Mg2CdHg2Se5 (I-4m2)

Mg2CdHg2Se5 was built from Mg2CdHg2S5 (I-4m2; itself made from CdHg4Se5 by substitution) by replacing S by Se.

The geometry is from LDA (VASP, 450 eV cutoff) under symmetry constraints. Single-point runs followed with the hybrid B3LYP (VASP) and PBE (Quantum ESPRESSO). Values from the machine-learned potential MACE-MPA-0 follow a separate relaxation.

Computing times, on virtual CPUs of a shared server
Method | k-points | One run
LDA (VASP) | 6×6×6 | not given
PBE (Quantum ESPRESSO) | 6×6×6 | 2.4 min on 4 CPUs
B3LYP (VASP) | 3×3×3 | not given
MACE-MPA-0 | n/a | under 1 s on 1 CPU
One run is the wall time to compute the 10-atom cell from scratch, at fixed geometry with those k-points, plus any analysis of its bands, orbitals and charges, which differs between methods.

Spin-orbit coupling is left out of the properties listed below, though the crystal holds Hg.

The crystal is tetragonal (I-4m2). Its primitive cell in fractional coordinates:
a, b, c = 4.261, 4.261, 15.1 Å; α, β, γ = 98.11°, 81.89°, 90°
Mg 0.2977 0.7023 0.4045
Mg 0.7023 0.2977 0.5955
Se 0.25 0.25 0.5
Se 0.6552 0.8448 0.6897
Se 0.0508 0.4492 0.8984
Se 0.4492 0.0508 0.1016
Se 0.8448 0.6552 0.3103
Cd 0.5 0.5 0
Hg 0.897 0.103 0.2059
Hg 0.103 0.897 0.7941

Mg has 4 Se at 2.55 to 2.56 Å; Cd has 4 Se at 2.61 Å; Hg has 4 Se at 2.63 Å.

Property | Method and value
Band gap (eV) | LDA gives 0.37, B3LYP gives 1.71, PBE gives 0.52
Formation energy (eV/atom) | LDA gives −0.671, MACE-MPA-0 gives −0.706
Volume per atom (Å³) | LDA gives 26.87, MACE-MPA-0 gives 29.35
Bulk modulus (GPa) | LDA gives 54, MACE-MPA-0 gives 40
Harmonic-mean electron mass (m_e) | LDA gives 0.052
Harmonic-mean hole mass (m_e) | LDA gives 0.14

In LDA the gap is direct; the valence edge is mainly Se p.

At 0 K, LDA finds no imaginary vibration at the zone centre.